Ta6AuPd (Pm-3)

Ta6AuPd was derived from Ta6AuAg (Pm-3; itself made from Ta3Au by substitution) by replacing Ag by Pd.

Method
We optimised the atoms and lattice with plane-wave PBEsol in VASP, keeping the symmetry. For comparison we relaxed it with the machine-learned potential SevenNet-l3i5.

Computing times, on virtual CPUs of a shared server
Method | k-points | One run
PBEsol (VASP) | 7×7×7 | not given
MS2 (GPAW) | 7×7×7 | 2.7 min on 8 CPUs
SevenNet-l3i5 | n/a | under 1 s on 1 CPU
One run is the wall time to compute the 8-atom cell from scratch, at fixed geometry with those k-points, plus any analysis of its bands, orbitals and charges, which differs between methods.

The density of states is a broadened average over interpolated bands, and can be 20% or more from the value at the Fermi level itself.

Properties
Method | Formation energy (eV/atom) | Volume per atom (Å³) | Bulk modulus (GPa) | Density of states at E_F (states/eV per atom)
PBEsol | −0.121 | 17.14 | n/a | 1.20
SevenNet-l3i5 | −0.067 | 17.90 | 204 | n/a

It has no band gap in PBEsol, and the states at the Fermi level are mainly Ta d.

Stability
At 0 K, SevenNet-l3i5 finds no imaginary vibration in a supercell of 64 atoms.

Structure
{"space_group": "Pm-3 (No. 200)", "abc_angstrom": [5.157, 5.157, 5.157], "angles": [90, 90, 90], "sites": [["Pd", "1a", 0, 0, 0], ["Ta", "6g", 0, 0.2484, 0.5], ["Au", "1b", 0.5, 0.5, 0.5]]}